Relaxed structures: RbBr

A uniaxial stress strained RbBr along [001]. Positive strain is tensile. The atoms and the rest of the lattice relaxed, so that the only stress is the imposed one.

RbBr (Fm-3m), relaxed in PBEsol (ABINIT):
{"group": "Fm-3m", "cell": {"a": 6.863}, "sites": [["Br", "4b", 0, 0, 0.5], ["Rb", "4a", 0, 0, 0]]}

RbBr (Fm-3m), -1% uniaxial strain along [001], relaxed in PBEsol (ABINIT):
{"group": "I4/mmm", "cell": {"a": 4.859, "c": 6.795}, "sites": [["Br", "2b", 0, 0, 0.5], ["Rb", "2a", 0, 0, 0]]}

RbBr (Fm-3m), -2% uniaxial strain along [001], relaxed in PBEsol (ABINIT):
{"group": "I4/mmm", "cell": {"a": 4.864, "c": 6.726}, "sites": [["Br", "2b", 0, 0, 0.5], ["Rb", "2a", 0, 0, 0]]}

RbBr (Fm-3m), -3% uniaxial strain along [001], relaxed in PBEsol (ABINIT):
{"group": "I4/mmm", "cell": {"a": 4.87, "c": 6.657}, "sites": [["Br", "2b", 0, 0, 0.5], ["Rb", "2a", 0, 0, 0]]}

RbBr (Fm-3m), -3% uniaxial strain along [001], other dimensions held, relaxed in PBEsol (ABINIT):
{"group": "I4/mmm", "cell": {"a": 4.853, "c": 6.657}, "sites": [["Br", "2b", 0, 0, 0.5], ["Rb", "2a", 0, 0, 0]]}
